Trigonal CaV2B2O7 from first principles

The starting structure is that of CaAl2B2O7 (R-3c), with Al replaced by V.

Method
VASP relaxed the atoms and the lattice in PBE+U, with PBE PAW potentials (B, O, Ca_pv, V_pv), a 520 eV cutoff, Gaussian smearing of 0.05 eV, U = 3.25 eV on V d and 5×5×5 k-points along the computed cell's own vectors. r2SCAN was run once at that geometry, with no U, from the same starting spins. The spins are collinear and spin–orbit coupling is left out, so no moment has an orbital part. An atom's moment is the part within a sphere round it, so the atoms' moments needn't add up to the cell's. In a test, such moments on V to Ni lay typically 0.2 to 0.4 μB from measured ordered moments. In a test, a search of spin orders like the one below ended with antiparallel spins for three in four known antiferromagnets, and with parallel ones for seven in eight ferromagnets.

Computing times, on virtual CPUs of a shared Intel Xeon server
Method | k-points | Work | Runs | Total CPU time
PBE+U (VASP) | 5×5×5 | 1 cell of 24 atoms, relaxed | 6 | 2.7 h
r2SCAN (VASP) | 5×5×5 | 1 cell of 24 atoms, fixed geometry | 1 | 64 min
A total includes any relaxation, mostly from another method's geometry, and further runs for band edges, spin states, other properties or references, whose cells and meshes can differ.

The PBE+U formation energy is against the pure elements, each relaxed by the same method but with no U on V. It includes the fitted corrections of Wang et al. (2021) that the Materials Project uses: −0.687 eV for each O and −1.700 eV for each V. In a test on known compounds, such values lay typically 0.05 eV per atom from measured enthalpies, and over 0.18 in one case of ten. It doesn't show whether the crystal is stable against other compounds.

Structure
The crystal is trigonal (R-3c). Its 24-atom cell in POSCAR format:
CaV2B2O7
1.0
-5.0111 0 0
2.5056 -4.3398 0
2.5056 1.4466 16.5481
B O Ca V
4 14 2 4
Direct
0.7271 0.3636 0.0907
0.2729 0.1364 0.4093
0.2729 0.6364 0.9093
0.7271 0.8636 0.5907
0.4562 0.8759 0.5892
0.4562 0.0803 0.0892
0.5438 0.9197 0.9108
0.9911 0.867 0.4108
0.5438 0.1241 0.4108
0.7133 0.5803 0.5892
0.0089 0.3759 0.0892
0.9911 0.6241 0.9108
0.7133 0.633 0.0892
0.2867 0.4197 0.4108
0.0089 0.133 0.5892
0.5 0.75 0.25
0.2867 0.367 0.9108
0.5 0.25 0.75
0 0 0
0 0.5 0.5
0.4261 0.7131 0.1392
0.4261 0.2131 0.6392
0.5739 0.2869 0.8608
0.5739 0.7869 0.3608

Spin moments in μB, in the same order of atoms:
PBE+U: 0.02 −0.02 −0.02 0.02 −0.01 −0.01 0.01 0.01 0.01 −0.01 −0.01 0.01 −0.01 0.01 −0.01 0.00 0.01 0.00 0.00 0.00 1.87 1.87 −1.87 −1.87
r2SCAN: 0.02 −0.02 −0.02 0.02 0.00 0.00 0.00 0.00 0.00 0.00 0.00 0.00 0.00 0.00 0.00 0.00 0.00 0.00 0.00 0.00 1.81 1.81 −1.81 −1.81

Results
Property | Method and value
Net spin moment of the 24-atom cell | PBE+U gives 0.00 μB, r2SCAN gives 0.00 μB
Formation energy | PBE+U gives −2.809 eV/atom
Volume | PBE+U gives 14.99 Å³ per atom

In PBE+U the state given has antiparallel spins that cancel, and a gap at the computed k-points. Its spins started with sizes of 3 μB on V. The crystal was first relaxed from a start with parallel spins, and two other patterns of signs were then tried at that geometry. The lower lay 6 meV per atom of V below the first state, so it was relaxed in its turn and is the one given. The first had parallel spins, with a net moment of 8.00 μB for this cell. So small a difference leaves the true order open. The relaxation kept the symmetry of the atoms and their starting spins. Any distortions of under 0.02 Å were then averaged out.